Relaxed structures: PtNi2CuRu4

In PtNi2CuRu4, a fraction x of the Ni atoms was replaced by Co. Every composition used one cell of 16 atoms with 4 of these sites, and the atoms and the lattice relaxed.

PtNi2CuRu4 (P4mm), relaxed in PBEsol:
{"group": "P4mm", "cell": {"a": 2.623, "c": 14.704}, "sites": [["Cu", "1b", 0.5, 0.5, 0.7418], ["Ni", "1b", 0.5, 0.5, 0.2578], ["Ni", "1b", 0.5, 0.5, 0.4981], ["Pt", "1b", 0.5, 0.5, 0.0023], ["Ru", "1a", 0, 0, 0.1396], ["Ru", "1a", 0, 0, 0.3775], ["Ru", "1a", 0, 0, 0.6153], ["Ru", "1a", 0, 0, 0.8676]]}

Pt2CoNi3Cu2Ru8 (I4mm), spin-polarized, relaxed in r2SCAN (doubtful):
{"group": "I4mm", "cell": {"a": 3.731, "c": 29.544}, "sites": [["Co", "2a", 0, 0, 0.1292], ["Cu", "2a", 0, 0, 0.3707], ["Cu", "2a", 0, 0, 0.8707], ["Ni", "2a", 0, 0, 0.2491], ["Ni", "2a", 0, 0, 0.6292], ["Ni", "2a", 0, 0, 0.7493], ["Pt", "2a", 0, 0, 0.0009], ["Pt", "2a", 0, 0, 0.5009], ["Ru", "4b", 0, 0.5, 0.0697], ["Ru", "4b", 0, 0.5, 0.1892], ["Ru", "4b", 0, 0.5, 0.3075], ["Ru", "4b", 0, 0.5, 0.4336]]}

PtCoNiCuRu4 (I4mm), spin-polarized, relaxed in r2SCAN (doubtful):
{"group": "I4mm", "cell": {"a": 3.745, "c": 29.495}, "sites": [["Co", "2a", 0, 0, 0.129], ["Co", "2a", 0, 0, 0.7489], ["Cu", "2a", 0, 0, 0.3713], ["Cu", "2a", 0, 0, 0.8713], ["Ni", "2a", 0, 0, 0.2485], ["Ni", "2a", 0, 0, 0.629], ["Pt", "2a", 0, 0, 0.0011], ["Pt", "2a", 0, 0, 0.501], ["Ru", "4b", 0, 0.5, 0.0697], ["Ru", "4b", 0, 0.5, 0.1887], ["Ru", "4b", 0, 0.5, 0.3078], ["Ru", "4b", 0, 0.5, 0.4338]]}

PtCo2CuRu4 (P4mm), spin-polarized, relaxed in PBEsol:
{"group": "P4mm", "cell": {"a": 2.619, "c": 14.68}, "sites": [["Co", "1b", 0.5, 0.5, 0.2576], ["Co", "1b", 0.5, 0.5, 0.4987], ["Cu", "1b", 0.5, 0.5, 0.7414], ["Pt", "1b", 0.5, 0.5, 0.0025], ["Ru", "1a", 0, 0, 0.1413], ["Ru", "1a", 0, 0, 0.3775], ["Ru", "1a", 0, 0, 0.6134], ["Ru", "1a", 0, 0, 0.8675]]}
